Relaxed structures: NbSe2

A uniaxial stress strained NbSe2 along [1-100]. Positive strain is tensile. The atoms and the rest of the lattice relaxed, so that the only stress is the imposed one.

NbSe2 (P-3m1), relaxed in optPBE-vdW (VASP):
{"group": "P-3m1", "cell": {"a": 3.507, "c": 6.471}, "sites": [["Nb", "1a", 0, 0, 0], ["Se", "2d", "1/3", "2/3", 0.2591]]}

NbSe2 (P-3m1), relaxed in vdW-DF-cx (SIESTA):
{"group": "P-3m1", "cell": {"a": 3.467, "c": 6.257}, "sites": [["Nb", "1a", 0, 0, 0], ["Se", "2d", "1/3", "2/3", 0.2691]]}

NbSe2 (P-3m1), -0.75% uniaxial strain along [1-100], relaxed in rVV10 (our DFT code):
{"group": "C2/m", "cell": {"a": 6.059, "b": 3.53, "c": 6.34, "beta": 90.26}, "sites": [["Nb", "2a", 0, 0, 0], ["Se", "4i", 0.1669, 0.5, 0.2662]]}

NbSe2 (P-3m1), -0.75% uniaxial strain along [1-100], relaxed in LDA (VASP):
{"group": "C2/m", "cell": {"a": 5.842, "b": 3.405, "c": 6.078, "beta": 90.22}, "sites": [["Nb", "2a", 0, 0, 0], ["Se", "4i", 0.1667, 0.5, 0.2755]]}

NbSe2 (P-3m1), -0.75% uniaxial strain along [1-100], relaxed in optPBE-vdW (VASP):
{"group": "C2/m", "cell": {"a": 6.029, "b": 3.513, "c": 6.483, "beta": 90.29}, "sites": [["Nb", "2a", 0, 0, 0], ["Se", "4i", 0.167, 0.5, 0.2593]]}

NbSe2 (P-3m1), -0.75% uniaxial strain along [1-100], relaxed in r2SCAN+D3(BJ) (GPAW):
{"group": "C2/m", "cell": {"a": 5.983, "b": 3.486, "c": 6.241, "beta": 90.23}, "sites": [["Nb", "2a", 0, 0, 0], ["Se", "4i", 0.1667, 0.5, 0.2642]]}

NbSe2 (P-3m1), -0.75% uniaxial strain along [1-100], relaxed in HSE06+D3(BJ) (our DFT code):
{"group": "C2/m", "cell": {"a": 5.828, "b": 3.394, "c": 6.01, "beta": 90.18}, "sites": [["Nb", "2a", 0, 0, 0], ["Se", "4i", 0.1667, 0.5, 0.2778]]}

NbSe2 (P-3m1), -0.75% uniaxial strain along [1-100], relaxed in vdW-DF-cx (SIESTA):
{"group": "C2/m", "cell": {"a": 5.96, "b": 3.472, "c": 6.276, "beta": 90.28}, "sites": [["Nb", "2a", 0, 0, 0], ["Se", "4i", 0.167, 0.5, 0.269]]}

NbSe2 (P-3m1), +0.75% uniaxial strain along [1-100], relaxed in rVV10 (our DFT code):
{"group": "C2/m", "cell": {"a": 6.15, "b": 3.519, "c": 6.313, "beta": 90.22}, "sites": [["Nb", "2a", 0, 0, 0], ["Se", "4i", 0.1667, 0.5, 0.7341]]}

NbSe2 (P-3m1), +0.75% uniaxial strain along [1-100], relaxed in LDA (VASP):
{"group": "C2/m", "cell": {"a": 5.93, "b": 3.393, "c": 6.057, "beta": 90.21}, "sites": [["Nb", "2a", 0, 0, 0], ["Se", "4i", 0.1667, 0.5, 0.725]]}

NbSe2 (P-3m1), +0.75% uniaxial strain along [1-100], relaxed in optPBE-vdW (VASP):
{"group": "C2/m", "cell": {"a": 6.12, "b": 3.502, "c": 6.456, "beta": 90.23}, "sites": [["Nb", "2a", 0, 0, 0], ["Se", "4i", 0.1666, 0.5, 0.7411]]}

NbSe2 (P-3m1), +0.75% uniaxial strain along [1-100], relaxed in r2SCAN+D3(BJ) (GPAW):
{"group": "C2/m", "cell": {"a": 6.073, "b": 3.474, "c": 6.22, "beta": 90.2}, "sites": [["Nb", "2a", 0, 0, 0], ["Se", "4i", 0.1668, 0.5, 0.7363]]}

NbSe2 (P-3m1), +0.75% uniaxial strain along [1-100], relaxed in HSE06+D3(BJ) (our DFT code):
{"group": "C2/m", "cell": {"a": 5.916, "b": 3.386, "c": 5.984, "beta": 90.16}, "sites": [["Nb", "2a", 0, 0, 0], ["Se", "4i", 0.1667, 0.5, 0.7226]]}

NbSe2 (P-3m1), +0.75% uniaxial strain along [1-100], relaxed in vdW-DF-cx (SIESTA):
{"group": "C2/m", "cell": {"a": 6.049, "b": 3.461, "c": 6.247, "beta": 90.26}, "sites": [["Nb", "2a", 0, 0, 0], ["Se", "4i", 0.1665, 0.5, 0.7313]]}

NbSe2 (P-3m1), +1.5% uniaxial strain along [1-100], relaxed in rVV10 (our DFT code):
{"group": "C2/m", "cell": {"a": 6.196, "b": 3.514, "c": 6.3, "beta": 90.4}, "sites": [["Nb", "2a", 0, 0, 0], ["Se", "4i", 0.1668, 0.5, 0.7344]]}

NbSe2 (P-3m1), +1.5% uniaxial strain along [1-100], relaxed in LDA (VASP):
{"group": "C2/m", "cell": {"a": 5.975, "b": 3.388, "c": 6.044, "beta": 90.42}, "sites": [["Nb", "2a", 0, 0, 0], ["Se", "4i", 0.1667, 0.5, 0.7252]]}

NbSe2 (P-3m1), +1.5% uniaxial strain along [1-100], relaxed in optPBE-vdW (VASP):
{"group": "C2/m", "cell": {"a": 6.165, "b": 3.497, "c": 6.444, "beta": 90.44}, "sites": [["Nb", "2a", 0, 0, 0], ["Se", "4i", 0.1666, 0.5, 0.7413]]}

NbSe2 (P-3m1), +1.5% uniaxial strain along [1-100], relaxed in r2SCAN+D3(BJ) (GPAW):
{"group": "C2/m", "cell": {"a": 6.118, "b": 3.468, "c": 6.21, "beta": 90.4}, "sites": [["Nb", "2a", 0, 0, 0], ["Se", "4i", 0.1668, 0.5, 0.7366]]}

NbSe2 (P-3m1), +1.5% uniaxial strain along [1-100], relaxed in HSE06+D3(BJ) (our DFT code):
{"group": "C2/m", "cell": {"a": 5.96, "b": 3.382, "c": 5.972, "beta": 90.3}, "sites": [["Nb", "2a", 0, 0, 0], ["Se", "4i", 0.1669, 0.5, 0.7228]]}

NbSe2 (P-3m1), +1.5% uniaxial strain along [1-100], relaxed in vdW-DF-cx (SIESTA):
{"group": "C2/m", "cell": {"a": 6.094, "b": 3.456, "c": 6.235, "beta": 90.48}, "sites": [["Nb", "2a", 0, 0, 0], ["Se", "4i", 0.1665, 0.5, 0.7316]]}

NbSe2 (P-3m1), +1.5% uniaxial strain along [1-100], other dimensions held, relaxed in rVV10 (our DFT code):
{"group": "C2/m", "cell": {"a": 6.196, "b": 3.524, "c": 6.327, "beta": 90.0}, "sites": [["Nb", "2a", 0, 0, 0], ["Se", "4i", 0.1682, 0.5, 0.7357]]}

NbSe2 (P-3m1), +1.5% uniaxial strain along [1-100], other dimensions held, relaxed in LDA (VASP):
{"group": "C2/m", "cell": {"a": 5.975, "b": 3.399, "c": 6.068, "beta": 90.0}, "sites": [["Nb", "2a", 0, 0, 0], ["Se", "4i", 0.1682, 0.5, 0.7264]]}

NbSe2 (P-3m1), +1.5% uniaxial strain along [1-100], other dimensions held, relaxed in optPBE-vdW (VASP):
{"group": "C2/m", "cell": {"a": 6.166, "b": 3.507, "c": 6.472, "beta": 90.0}, "sites": [["Nb", "2a", 0, 0, 0], ["Se", "4i", 0.1683, 0.5, 0.7427]]}

NbSe2 (P-3m1), +1.5% uniaxial strain along [1-100], other dimensions held, relaxed in r2SCAN+D3(BJ) (GPAW):
{"group": "C2/m", "cell": {"a": 6.118, "b": 3.48, "c": 6.23, "beta": 90.0}, "sites": [["Nb", "2a", 0, 0, 0], ["Se", "4i", 0.1682, 0.5, 0.7377]]}

NbSe2 (P-3m1), +1.5% uniaxial strain along [1-100], other dimensions held, relaxed in HSE06+D3(BJ) (our DFT code):
{"group": "C2/m", "cell": {"a": 5.96, "b": 3.39, "c": 5.995, "beta": 90.0}, "sites": [["Nb", "2a", 0, 0, 0], ["Se", "4i", 0.168, 0.5, 0.7239]]}

NbSe2 (P-3m1), +1.5% uniaxial strain along [1-100], other dimensions held, relaxed in vdW-DF-cx (SIESTA):
{"group": "C2/m", "cell": {"a": 6.095, "b": 3.467, "c": 6.269, "beta": 90.0}, "sites": [["Nb", "2a", 0, 0, 0], ["Se", "4i", 0.1683, 0.5, 0.7332]]}
